Relaxed structures: Ca3SnO

In Ca3SnO, one Sn atom in 7 was replaced by S, Cl or Te. All runs used one cell of 35 atoms, in which the atoms and the lattice relaxed.

S substituting for Sn in Ca3SnO (Pm-3m), 1 in 7, relaxed in r2SCAN (our DFT code):
{"group": "R-3", "cell": {"a": 17.944, "c": 8.31}, "sites": [["Ca", "9e", 0, 0.5, 0], ["Ca", "18f", 0.024, 0.6193, 0.3322], ["Ca", "18f", 0.0241, 0.1203, 0.336], ["Ca", "18f", 0.0725, 0.8557, 0.9994], ["O", "3b", 0, 0, 0.5], ["O", "18f", 0.0471, 0.2358, 0.1654], ["S", "3a", 0, 0, 0], ["Sn", "18f", 0.047, 0.2361, 0.6697]]}

S substituting for Sn in Ca3SnO (Pm-3m), 1 in 7, relaxed in PBEsol (our DFT code):
{"group": "R-3", "cell": {"a": 17.787, "c": 8.239}, "sites": [["Ca", "9e", 0, 0.5, 0], ["Ca", "18f", 0.0239, 0.6192, 0.3325], ["Ca", "18f", 0.024, 0.12, 0.3354], ["Ca", "18f", 0.0722, 0.8561, 0.9995], ["O", "3b", 0, 0, 0.5], ["O", "18f", 0.0471, 0.2358, 0.1654], ["S", "3a", 0, 0, 0], ["Sn", "18f", 0.0471, 0.2365, 0.6691]]}

Cl substituting for Sn in Ca3SnO (Pm-3m), 1 in 7, relaxed in r2SCAN (our DFT code):
{"group": "R-3", "cell": {"a": 18.057, "c": 8.356}, "sites": [["Ca", "9e", 0, 0.5, 0], ["Ca", "18f", 0.0241, 0.6201, 0.3309], ["Ca", "18f", 0.0243, 0.1219, 0.3396], ["Ca", "18f", 0.0736, 0.8535, 0.9993], ["Cl", "3a", 0, 0, 0], ["O", "3b", 0, 0, 0.5], ["O", "18f", 0.0474, 0.2372, 0.1664], ["Sn", "18f", 0.047, 0.2361, 0.6702]]}

Cl substituting for Sn in Ca3SnO (Pm-3m), 1 in 7, relaxed in PBEsol (our DFT code):
{"group": "R-3", "cell": {"a": 17.902, "c": 8.287}, "sites": [["Ca", "9e", 0, 0.5, 0], ["Ca", "18f", 0.0241, 0.6198, 0.3316], ["Ca", "18f", 0.0243, 0.1216, 0.3391], ["Ca", "18f", 0.0733, 0.8539, 0.9996], ["Cl", "3a", 0, 0, 0], ["O", "3b", 0, 0, 0.5], ["O", "18f", 0.0474, 0.2371, 0.1661], ["Sn", "18f", 0.0471, 0.2365, 0.6695]]}

Cl substituting for Sn in Ca3SnO (Pm-3m), 1 in 7, relaxed in vdW-DF-cx (SIESTA):
{"group": "R-3", "cell": {"a": 17.947, "c": 8.306}, "sites": [["Ca", "9e", 0, 0.5, 0], ["Ca", "18f", 0.0241, 0.6199, 0.3312], ["Ca", "18f", 0.0242, 0.1212, 0.3381], ["Ca", "18f", 0.0732, 0.8543, 0.9994], ["Cl", "3a", 0, 0, 0], ["O", "3b", 0, 0, 0.5], ["O", "18f", 0.0474, 0.2372, 0.1663], ["Sn", "18f", 0.0471, 0.2365, 0.6694]]}

Te substituting for Sn in Ca3SnO (Pm-3m), 1 in 7, relaxed in r2SCAN (our DFT code):
{"group": "R-3", "cell": {"a": 18.012, "c": 8.341}, "sites": [["Ca", "9e", 0, 0.5, 0], ["Ca", "18f", 0.0241, 0.6199, 0.331], ["Ca", "18f", 0.0244, 0.1213, 0.3383], ["Ca", "18f", 0.0733, 0.8543, 0.999], ["O", "3b", 0, 0, 0.5], ["O", "18f", 0.0473, 0.2366, 0.1661], ["Sn", "18f", 0.0471, 0.2366, 0.6694], ["Te", "3a", 0, 0, 0]]}

Te substituting for Sn in Ca3SnO (Pm-3m), 1 in 7, relaxed in PBEsol (our DFT code):
{"group": "R-3", "cell": {"a": 17.854, "c": 8.268}, "sites": [["Ca", "9e", 0, 0.5, 0], ["Ca", "18f", 0.0241, 0.6198, 0.3313], ["Ca", "18f", 0.0244, 0.1211, 0.3379], ["Ca", "18f", 0.0732, 0.8546, 0.9991], ["O", "3b", 0, 0, 0.5], ["O", "18f", 0.0473, 0.2366, 0.166], ["Sn", "18f", 0.0472, 0.2367, 0.6691], ["Te", "3a", 0, 0, 0]]}
